Relaxed structures: Cd3Hg2Se5

The amount of Cl in Cd3Hg2Se5 was varied, by putting it in place of one Se atom (site 1 of 3) in cells of 50, 20 and 10 atoms. In each cell the atoms and the lattice relaxed.

Cd3Hg2Se5 (Imm2), relaxed in r2SCAN (our DFT code):
{"group": "Imm2", "cell": {"a": 4.358, "b": 21.764, "c": 6.141}, "sites": [["Cd", "2b", 0, 0.5, 0.9997], ["Cd", "4d", 0, 0.2999, 0.9994], ["Hg", "4d", 0, 0.1003, 0.0003], ["Se", "2a", 0, 0, 0.2525], ["Se", "4d", 0, 0.2008, 0.2522], ["Se", "4d", 0, 0.3999, 0.2469]]}

Cd3Hg2Se5 (Imm2), relaxed in WC (Quantum ESPRESSO):
{"group": "Imm2", "cell": {"a": 4.331, "b": 21.628, "c": 6.105}, "sites": [["Cd", "2a", 0, 0, 0.0006], ["Cd", "4d", 0, 0.2001, 0.0003], ["Hg", "4d", 0, 0.3996, 0.9998], ["Se", "2b", 0, 0.5, 0.7479], ["Se", "4d", 0, 0.1, 0.753], ["Se", "4d", 0, 0.2992, 0.7476]]}

Cd3Hg2Se5 (Imm2), relaxed in optPBE-vdW (VASP):
{"group": "Imm2", "cell": {"a": 4.43, "b": 22.126, "c": 6.248}, "sites": [["Cd", "2b", 0, 0.5, 0.0006], ["Cd", "4d", 0, 0.2999, 0.0005], ["Hg", "4d", 0, 0.1005, 0.9995], ["Se", "2a", 0, 0, 0.7468], ["Se", "4d", 0, 0.2012, 0.7469], ["Se", "4d", 0, 0.4, 0.7544]]}

Cd3Hg2Se5 (Imm2), relaxed in r2SCAN+D3(BJ)-ATM (our DFT code):
{"group": "Imm2", "cell": {"a": 4.34, "b": 21.675, "c": 6.115}, "sites": [["Cd", "2b", 0, 0.5, 0.0003], ["Cd", "4d", 0, 0.2999, 0.0006], ["Hg", "4d", 0, 0.1003, 0.9996], ["Se", "2a", 0, 0, 0.7475], ["Se", "4d", 0, 0.2008, 0.7478], ["Se", "4d", 0, 0.4, 0.7531]]}

Cl substituting for Se (site 1 of 3) in Cd3Hg2Se5 (Imm2), 4% Cl, relaxed in r2SCAN (our DFT code):
50
Lattice="-8.7635 -0.002 -6.1823 4.3605 -0.0026 -12.3346 -6.5627 -10.8948 3.0736" pbc="T T T"
Cd -6.587 -4.409 -15.452
Se -6.568 -2.187 -13.965
Se -2.199 -2.18 -13.951
Se -10.952 -10.892 -13.89
Se -6.563 -6.532 -13.868
Cd -8.771 -10.864 -12.368
Cd -8.764 -6.559 -12.394
Hg -4.363 -2.189 -12.409
Hg -0.047 -2.189 -12.365
Cd -4.385 -6.541 -12.333
Se -8.782 -8.706 -10.831
Se -4.404 -8.728 -10.829
Se -8.771 -4.423 -10.776
Se -4.396 -4.359 -10.794
Se -0.01 -4.367 -10.782
Se -4.395 -0.033 -10.796
Se -0.005 -0.019 -10.787
Hg -6.597 -8.728 -9.287
Hg -2.244 -8.699 -9.253
Cd -6.564 -4.419 -9.251
Cd -2.205 -4.388 -9.321
Hg -10.944 -8.708 -9.245
Cl -2.184 -2.187 -7.862
Se -6.622 -2.182 -7.794
Se -10.953 -6.514 -7.702
Se -6.582 -6.549 -7.692
Se -2.196 -6.477 -7.704
Cd -8.762 -10.881 -6.255
Cd -4.381 -10.861 -6.206
Cd -13.136 -10.848 -6.195
Cd -8.772 -6.56 -6.178
Cd -4.387 -6.55 -6.205
Hg -8.802 -2.192 -6.162
Hg -4.785 -2.182 -5.935
Hg 0.404 -2.178 -5.88
Se -8.769 -8.762 -4.672
Se -13.164 -8.699 -4.66
Se -4.347 -8.71 -4.659
Se -8.756 -4.399 -4.623
Se -4.372 -4.413 -4.604
Hg -6.557 -8.649 -3.18
Hg -10.977 -8.679 -3.145
Cd -6.582 -4.397 -3.089
Cd -2.196 -4.345 -3.061
Cd -2.185 -0.018 -3.078
Se -2.199 -2.177 -1.556
Se -10.924 -10.856 -1.544
Se -6.57 -10.834 -1.543
Se -6.567 -6.536 -1.525
Cd -4.38 -6.526 -0.01

Cl substituting for Se (site 1 of 3) in Cd3Hg2Se5 (Imm2), 4% Cl, relaxed in PBEsol (our DFT code):
50
Lattice="-8.687 -0.0015 -6.1309 4.3232 -0.0018 -12.2329 -6.5056 -10.8028 3.0492" pbc="T T T"
Cd -6.528 -4.372 -15.322
Se -6.507 -2.165 -13.853
Se -10.858 -10.797 -13.778
Se -6.504 -6.481 -13.755
Se -2.182 -2.161 -13.83
Cd -8.695 -10.777 -12.266
Cd -8.686 -6.504 -12.289
Hg -4.332 -2.17 -12.299
Hg -0.046 -2.171 -12.261
Cd -4.345 -6.484 -12.229
Se -4.365 -8.653 -10.736
Se -8.702 -8.635 -10.741
Se -8.698 -4.386 -10.688
Se -4.357 -4.319 -10.704
Se -0.011 -4.326 -10.691
Se -4.356 -0.027 -10.71
Se -0.006 -0.018 -10.7
Hg -6.538 -8.653 -9.206
Hg -10.846 -8.632 -9.174
Hg -2.217 -8.624 -9.181
Cd -6.51 -4.379 -9.177
Cd -2.186 -4.349 -9.234
Cl -2.167 -2.167 -7.777
Se -6.562 -2.162 -7.728
Se -10.86 -6.462 -7.639
Se -6.526 -6.494 -7.631
Se -2.178 -6.432 -7.641
Cd -8.687 -10.792 -6.196
Cd -4.344 -10.766 -6.154
Cd -4.351 -6.493 -6.152
Cd -13.023 -10.757 -6.148
Cd -8.697 -6.501 -6.126
Hg -8.713 -2.171 -6.114
Hg -4.719 -2.165 -5.898
Hg 0.381 -2.163 -5.852
Se -8.689 -8.683 -4.631
Se -13.047 -8.626 -4.622
Se -4.312 -8.635 -4.617
Se -8.68 -4.354 -4.587
Se -4.332 -4.374 -4.565
Hg -10.875 -8.607 -3.12
Hg -6.5 -8.584 -3.141
Cd -6.525 -4.355 -3.064
Cd -2.177 -4.308 -3.03
Cd -2.17 -0.018 -3.048
Se -10.83 -10.762 -1.532
Se -6.518 -10.745 -1.529
Se -6.51 -6.48 -1.515
Se -2.179 -2.158 -1.535
Cd -4.344 -6.468 -0.008

Cl substituting for Se (site 1 of 3) in Cd3Hg2Se5 (Imm2), 4% Cl, relaxed in optPBE-vdW (VASP):
50
Lattice="-8.9024 -0.0016 -6.2871 4.4297 -0.0024 -12.5436 -6.6664 -11.0734 3.1261" pbc="T T T"
Cd -6.693 -4.485 -15.706
Se -6.681 -2.221 -14.21
Se -2.235 -2.213 -14.197
Se -11.128 -11.072 -14.119
Se -6.664 -6.638 -14.097
Cd -8.908 -11.041 -12.584
Cd -8.9 -6.662 -12.604
Hg -4.44 -2.229 -12.625
Hg -0.058 -2.228 -12.567
Cd -4.451 -6.648 -12.538
Se -4.478 -8.876 -11.023
Se -8.923 -8.849 -11.026
Se -4.462 -4.435 -10.972
Se -0.01 -4.445 -10.957
Se -4.46 -0.036 -10.975
Se -0.005 -0.017 -10.966
Se -8.908 -4.505 -10.949
Cd -2.239 -4.466 -9.475
Hg -6.706 -8.863 -9.444
Hg -11.112 -8.845 -9.391
Hg -2.288 -8.842 -9.409
Cd -6.662 -4.49 -9.405
Cl -2.215 -2.223 -7.981
Se -6.724 -2.216 -7.932
Se -11.127 -6.609 -7.826
Se -6.686 -6.649 -7.816
Se -2.23 -6.583 -7.829
Cd -8.898 -11.059 -6.359
Cd -13.341 -11.027 -6.306
Cd -4.453 -11.036 -6.309
Cd -8.912 -6.662 -6.28
Cd -4.455 -6.651 -6.309
Hg -8.937 -2.235 -6.266
Hg -4.829 -2.221 -6.056
Hg 0.377 -2.219 -5.994
Se -8.909 -8.902 -4.759
Se -13.379 -8.844 -4.748
Se -4.408 -8.849 -4.746
Se -8.896 -4.475 -4.692
Se -4.439 -4.489 -4.676
Hg -11.156 -8.82 -3.203
Hg -6.657 -8.785 -3.241
Cd -6.685 -4.469 -3.139
Cd -2.229 -4.41 -3.11
Cd -2.216 -0.025 -3.135
Se -11.094 -11.034 -1.568
Se -6.672 -11.006 -1.567
Se -2.237 -2.21 -1.582
Se -6.67 -6.638 -1.547
Cd -4.451 -6.633 -0.008

Cl substituting for Se (site 1 of 3) in Cd3Hg2Se5 (Imm2), 4% Cl, relaxed in HSE06 (our DFT code):
50
Lattice="-8.763 -0.001 -6.1846 4.3767 -0.0014 -12.3623 -6.5701 -10.9107 3.0875" pbc="T T T"
Cd -6.575 -4.406 -15.473
Se -6.545 -2.188 -13.97
Se -2.18 -2.185 -13.957
Se -10.951 -10.905 -13.906
Se -6.561 -6.545 -13.899
Cd -8.772 -10.879 -12.364
Cd -8.757 -6.563 -12.405
Cd -4.381 -6.551 -12.36
Hg -4.339 -2.187 -12.408
Hg -0.022 -2.188 -12.378
Se -8.771 -8.712 -10.832
Se -4.387 -8.735 -10.837
Se -8.763 -4.416 -10.794
Se -4.396 -4.364 -10.819
Se 0.002 -4.369 -10.812
Se -4.398 -0.02 -10.82
Se 0.003 -0.013 -10.816
Cd -2.198 -4.409 -9.352
Hg -10.944 -8.721 -9.264
Hg -6.577 -8.74 -9.299
Hg -2.218 -8.714 -9.266
Cd -6.557 -4.425 -9.257
Cl -2.195 -2.188 -7.922
Se -6.615 -2.187 -7.783
Se -6.581 -6.566 -7.707
Se -10.954 -6.532 -7.717
Se -2.192 -6.497 -7.723
Cd -8.767 -10.878 -6.269
Cd -13.135 -10.862 -6.177
Cd -4.382 -10.88 -6.204
Cd -8.772 -6.566 -6.182
Cd -4.385 -6.56 -6.214
Hg -8.799 -2.189 -6.165
Hg -4.799 -2.181 -5.912
Hg 0.42 -2.181 -5.9
Se -8.763 -8.769 -4.662
Se -4.357 -8.72 -4.657
Se -13.162 -8.705 -4.646
Se -8.76 -4.393 -4.631
Se -4.376 -4.412 -4.612
Hg -6.554 -8.684 -3.155
Hg -10.966 -8.693 -3.141
Cd -6.588 -4.401 -3.082
Cd -2.189 -4.354 -3.067
Cd -2.186 -0.017 -3.075
Se -2.197 -2.184 -1.551
Se -10.941 -10.869 -1.532
Se -6.571 -10.864 -1.532
Se -6.575 -6.551 -1.529
Cd -4.381 -6.535 -0.013

Cl substituting for Se (site 1 of 3) in Cd3Hg2Se5 (Imm2), 10% Cl, relaxed in r2SCAN (our DFT code):
20
Lattice="-4.3951 0.005 6.2115 -4.3651 -0.0067 -6.1903 2.1805 -10.9786 3.0849" pbc="T T T"
Cl -2.211 -2.199 -1.792
Se -6.562 -2.213 -1.651
Se -2.223 -10.935 -1.557
Se -2.188 -6.521 -1.492
Cd -4.378 -10.941 0.01
Cd -4.398 -6.6 -0.012
Hg -4.674 -2.195 0.208
Se -4.392 -8.768 1.522
Se 0.015 -8.828 1.539
Se -0.021 -4.478 1.568
Se -4.372 -4.443 1.578
Hg -2.194 -8.741 3.046
Hg -6.536 -8.693 3.129
Cd -6.575 -4.467 3.06
Cd -2.186 -4.454 3.12
Se -2.193 -10.942 4.653
Se -2.218 -6.595 4.674
Cd -4.408 -10.896 6.119
Cd -4.381 -6.648 6.22
Hg -4.11 -2.203 6.409

Cl substituting for Se (site 1 of 3) in Cd3Hg2Se5 (Imm2), 10% Cl, relaxed in PBEsol (our DFT code):
20
Lattice="-4.3634 0.0075 6.1568 -4.3286 -0.0067 -6.1322 2.1653 -10.8592 3.0536" pbc="T T T"
Cl -2.197 -2.178 -1.729
Se -6.509 -2.189 -1.628
Se -2.207 -10.821 -1.537
Se -2.171 -6.462 -1.486
Cd -4.345 -10.818 0.012
Cd -4.36 -6.52 -0.012
Hg -4.591 -2.167 0.171
Se -4.354 -8.667 1.515
Se 0.013 -8.729 1.526
Se -0.026 -4.412 1.549
Se -4.339 -4.384 1.565
Hg -2.173 -8.652 3.022
Cd -6.527 -4.411 3.034
Hg -6.488 -8.608 3.088
Cd -2.172 -4.408 3.09
Se -2.177 -10.826 4.614
Se -2.201 -6.528 4.633
Cd -4.374 -10.785 6.066
Cd -4.35 -6.563 6.161
Hg -4.089 -2.169 6.331

Cl substituting for Se (site 1 of 3) in Cd3Hg2Se5 (Imm2), 10% Cl, relaxed in optPBE-vdW (VASP):
20
Lattice="-4.4644 0.0035 6.3118 -4.4334 -0.0058 -6.2899 2.2137 -11.1664 3.1368" pbc="T T T"
Cl -2.242 -2.235 -1.806
Se -6.667 -2.25 -1.68
Se -2.264 -11.125 -1.577
Se -2.224 -6.624 -1.511
Cd -4.45 -11.132 0.015
Cd -4.469 -6.71 -0.01
Hg -4.727 -2.237 0.204
Se -4.463 -8.918 1.537
Se 0.017 -8.977 1.555
Se -0.025 -4.556 1.599
Se -4.439 -4.526 1.61
Hg -2.228 -8.892 3.096
Cd -6.678 -4.544 3.11
Hg -6.637 -8.839 3.186
Cd -2.221 -4.532 3.179
Se -2.228 -11.13 4.733
Se -2.254 -6.705 4.752
Cd -4.48 -11.085 6.216
Cd -4.449 -6.759 6.323
Hg -4.191 -2.247 6.502

Cl substituting for Se (site 1 of 3) in Cd3Hg2Se5 (Imm2), 10% Cl, relaxed in HSE06 (our DFT code):
20
Lattice="-4.4014 0.0025 6.2218 -4.3971 -0.0013 -6.2188 2.2 -10.9752 3.106" pbc="T T T"
Cl -2.205 -2.199 -1.81
Se -2.222 -10.934 -1.555
Se -6.599 -2.203 -1.624
Se -2.195 -6.546 -1.516
Cd -4.397 -10.941 0.009
Cd -4.408 -6.604 -0.023
Hg -4.694 -2.197 0.219
Se -4.401 -8.767 1.534
Se 0.005 -8.803 1.548
Se -0.016 -4.453 1.577
Se -4.382 -4.439 1.576
Hg -6.582 -8.712 3.085
Hg -2.209 -8.737 3.063
Cd -6.597 -4.484 3.055
Cd -2.199 -4.439 3.134
Se -2.179 -10.939 4.667
Se -2.205 -6.586 4.688
Cd -4.402 -10.878 6.133
Cd -4.39 -6.628 6.213
Hg -4.108 -2.199 6.445

Cl substituting for Se (site 1 of 3) in Cd3Hg2Se5 (Imm2), 20% Cl, relaxed in r2SCAN (our DFT code):
10
Lattice="-4.3625 0 0 0 -0.0156 6.2805 2.1813 11.0414 -3.168" pbc="T T T"
Se -2.181 6.482 -1.519
Hg 0 2.328 0.044
Cd 0 6.475 -0.044
Cl 0 8.838 1.123
Se 0 0.112 1.579
Se 0 4.457 1.676
Cd -2.181 0.131 3.058
Cd -2.181 4.315 3.2
Hg -2.181 8.789 3.284
Se -2.181 2.166 4.76

Cl substituting for Se (site 1 of 3) in Cd3Hg2Se5 (Imm2), 20% Cl, relaxed in PBEsol (our DFT code):
10
Lattice="-4.3437 0 0.0001 -0.0001 -0.006 6.1717 2.1719 10.9503 -3.0965" pbc="T T T"
Se -2.172 6.467 -1.508
Hg 0 2.294 0.041
Cd 0 6.435 -0.041
Cl 0 8.76 1.198
Se 0 0.081 1.549
Se 0 4.419 1.642
Cd -2.172 0.121 3.016
Cd -2.172 4.299 3.142
Hg -2.172 8.738 3.215
Se -2.172 2.159 4.677

Cl substituting for Se (site 1 of 3) in Cd3Hg2Se5 (Imm2), 20% Cl, relaxed in WC (Quantum ESPRESSO):
10
Lattice="-4.3529 -0.0001 0.0002 -0.0003 -0.0041 6.178 2.1768 10.9796 -3.0962" pbc="T T T"
Se -2.177 6.484 -1.511
Hg 0 2.307 0.042
Cd 0 6.454 -0.041
Cl 0.002 8.782 1.207
Se 0 0.081 1.547
Se 0 4.435 1.647
Cd -2.176 0.121 3.018
Cd -2.177 4.308 3.149
Hg -2.177 8.764 3.222
Se -2.177 2.162 4.682

Cl substituting for Se (site 1 of 3) in Cd3Hg2Se5 (Imm2), 20% Cl, relaxed in optPBE-vdW (VASP):
10
Lattice="-4.4332 0 -0.0003 0.0004 -0.018 6.3601 2.2164 11.274 -3.2115" pbc="T T T"
Se -2.217 6.612 -1.544
Hg 0.003 2.391 0.036
Cd -0.001 6.619 -0.039
Cl 0.001 9.024 1.155
Se -0.002 0.111 1.584
Se -0.001 4.562 1.694
Cd -2.219 0.123 3.091
Cd -2.217 4.398 3.235
Hg -2.215 8.965 3.356
Se -2.214 2.205 4.796

Cl substituting for Se (site 1 of 3) in Cd3Hg2Se5 (Imm2), 20% Cl, relaxed in r2SCAN+D3(BJ)-ATM (our DFT code):
10
Lattice="-4.3463 0 0 0 -0.015 6.2453 2.1731 10.9793 -3.1493" pbc="T T T"
Se -2.173 6.462 -1.514
Cd 0 6.436 -0.045
Hg 0 2.313 0.056
Cl 0 8.788 1.129
Se 0 0.095 1.567
Se 0 4.435 1.676
Cd -2.173 0.133 3.04
Cd -2.173 4.293 3.193
Hg -2.172 8.74 3.221
Se -2.173 2.151 4.743

Cl substituting for Se (site 1 of 3) in Cd3Hg2Se5 (Imm2), 20% Cl, relaxed in HSE06 (our DFT code):
10
Lattice="-4.3688 0 0 0 -0.0107 6.3053 2.1844 11.0801 -3.1718" pbc="T T T"
Se -2.184 6.498 -1.531
Hg 0 2.32 0.031
Cd 0 6.492 -0.044
Cl 0 8.864 1.124
Se 0 0.129 1.594
Se 0 4.455 1.661
Cd -2.184 0.142 3.086
Cd -2.184 4.34 3.193
Hg -2.184 8.836 3.37
Se -2.184 2.194 4.779
